Relaxed structures: LaTa4O12

In LaTa4O12, one Ta atom in 8 was replaced by Nb or Sb. All runs used one cell of 34 atoms, in which the atoms and the lattice relaxed.

LaTa4O12 (Im-3m), relaxed in r2SCAN+SOC:
{"group": "Im-3m", "cell": {"a": 7.877}, "sites": [["La", "2a", 0, 0, 0], ["O", "24h", 0, 0.2405, 0.2405], ["Ta", "8c", 0.25, 0.25, 0.25]]}

LaTa4O12 (Im-3m), relaxed in HSE06:
{"group": "Im-3m", "cell": {"a": 7.866}, "sites": [["La", "2a", 0, 0, 0], ["O", "24h", 0, 0.24, 0.24], ["Ta", "8c", 0.25, 0.25, 0.25]]}

Nb substituting for Ta in LaTa4O12 (Im-3m), 1 in 8, relaxed in r2SCAN:
{"group": "R-3m", "cell": {"a": 11.147, "c": 13.646}, "sites": [["La", "6c", 0, 0, 0.2496], ["Nb", "3a", 0, 0, 0], ["O", "18h", 0.0801, 0.1602, 0.9102], ["O", "18h", 0.0802, 0.1604, 0.4103], ["O", "36i", 0, 0.2406, 0.75], ["Ta", "3b", 0, 0, 0.5], ["Ta", "9d", 0, 0.5, 0.5], ["Ta", "9e", 0, 0.5, 0]]}

Nb substituting for Ta in LaTa4O12 (Im-3m), 1 in 8, relaxed in PBEsol:
{"group": "R-3m", "cell": {"a": 11.132, "c": 13.623}, "sites": [["La", "6c", 0, 0, 0.2495], ["Nb", "3a", 0, 0, 0], ["O", "18h", 0.0799, 0.1599, 0.9101], ["O", "18h", 0.0801, 0.1602, 0.4101], ["O", "36i", 0, 0.2402, 0.75], ["Ta", "3b", 0, 0, 0.5], ["Ta", "9d", 0, 0.5, 0.5], ["Ta", "9e", 0, 0.5, 0]]}

Nb substituting for Ta in LaTa4O12 (Im-3m), 1 in 8, relaxed in r2SCAN+SOC:
{"group": "R-3m", "cell": {"a": 11.143, "c": 13.642}, "sites": [["La", "6c", 0, 0, 0.2497], ["Nb", "3a", 0, 0, 0], ["O", "18h", 0.0801, 0.1603, 0.9102], ["O", "18h", 0.0802, 0.1604, 0.4104], ["O", "36i", 0, 0.2406, 0.75], ["Ta", "3b", 0, 0, 0.5], ["Ta", "9d", 0, 0.5, 0.5], ["Ta", "9e", 0, 0.5, 0]]}

Nb substituting for Ta in LaTa4O12 (Im-3m), 1 in 8, relaxed in HSE06:
{"group": "R-3m", "cell": {"a": 11.125, "c": 13.61}, "sites": [["La", "6c", 0, 0, 0.2496], ["Nb", "3a", 0, 0, 0], ["O", "18h", 0.0798, 0.1596, 0.9101], ["O", "18h", 0.08, 0.16, 0.41], ["O", "36i", 0, 0.24, 0.2499], ["Ta", "3b", 0, 0, 0.5], ["Ta", "9d", 0, 0.5, 0.5], ["Ta", "9e", 0, 0.5, 0]]}

Sb substituting for Ta in LaTa4O12 (Im-3m), 1 in 8, relaxed in r2SCAN:
{"group": "R-3m", "cell": {"a": 11.125, "c": 13.647}, "sites": [["La", "6c", 0, 0, 0.2504], ["O", "18h", 0.0798, 0.1597, 0.9099], ["O", "18h", 0.0802, 0.1604, 0.4105], ["O", "36i", 0.0002, 0.2407, 0.7498], ["Sb", "3a", 0, 0, 0], ["Ta", "3b", 0, 0, 0.5], ["Ta", "9d", 0, 0.5, 0.5], ["Ta", "9e", 0, 0.5, 0]]}

Sb substituting for Ta in LaTa4O12 (Im-3m), 1 in 8, relaxed in PBEsol:
{"group": "R-3m", "cell": {"a": 11.11, "c": 13.648}, "sites": [["La", "6c", 0, 0, 0.2509], ["O", "18h", 0.0798, 0.1596, 0.9092], ["O", "18h", 0.0801, 0.1602, 0.4103], ["O", "36i", 0.0002, 0.2404, 0.7497], ["Sb", "3a", 0, 0, 0], ["Ta", "3b", 0, 0, 0.5], ["Ta", "9d", 0, 0.5, 0.5], ["Ta", "9e", 0, 0.5, 0]]}

Sb substituting for Ta in LaTa4O12 (Im-3m), 1 in 8, relaxed in r2SCAN+SOC:
{"group": "R-3m", "cell": {"a": 11.122, "c": 13.643}, "sites": [["La", "6c", 0, 0, 0.2504], ["O", "18h", 0.0799, 0.1597, 0.9099], ["O", "18h", 0.0802, 0.1605, 0.4105], ["O", "36i", 0.0002, 0.2407, 0.7498], ["Sb", "3a", 0, 0, 0], ["Ta", "3b", 0, 0, 0.5], ["Ta", "9d", 0, 0.5, 0.5], ["Ta", "9e", 0, 0.5, 0]]}

Sb substituting for Ta in LaTa4O12 (Im-3m), 1 in 8, relaxed in HSE06:
{"group": "R-3m", "cell": {"a": 11.105, "c": 13.618}, "sites": [["La", "6c", 0, 0, 0.2499], ["O", "18h", 0.0797, 0.1594, 0.9096], ["O", "18h", 0.08, 0.1601, 0.4102], ["O", "36i", 0.0002, 0.2402, 0.7497], ["Sb", "3a", 0, 0, 0], ["Ta", "3b", 0, 0, 0.5], ["Ta", "9d", 0, 0.5, 0.5], ["Ta", "9e", 0, 0.5, 0]]}
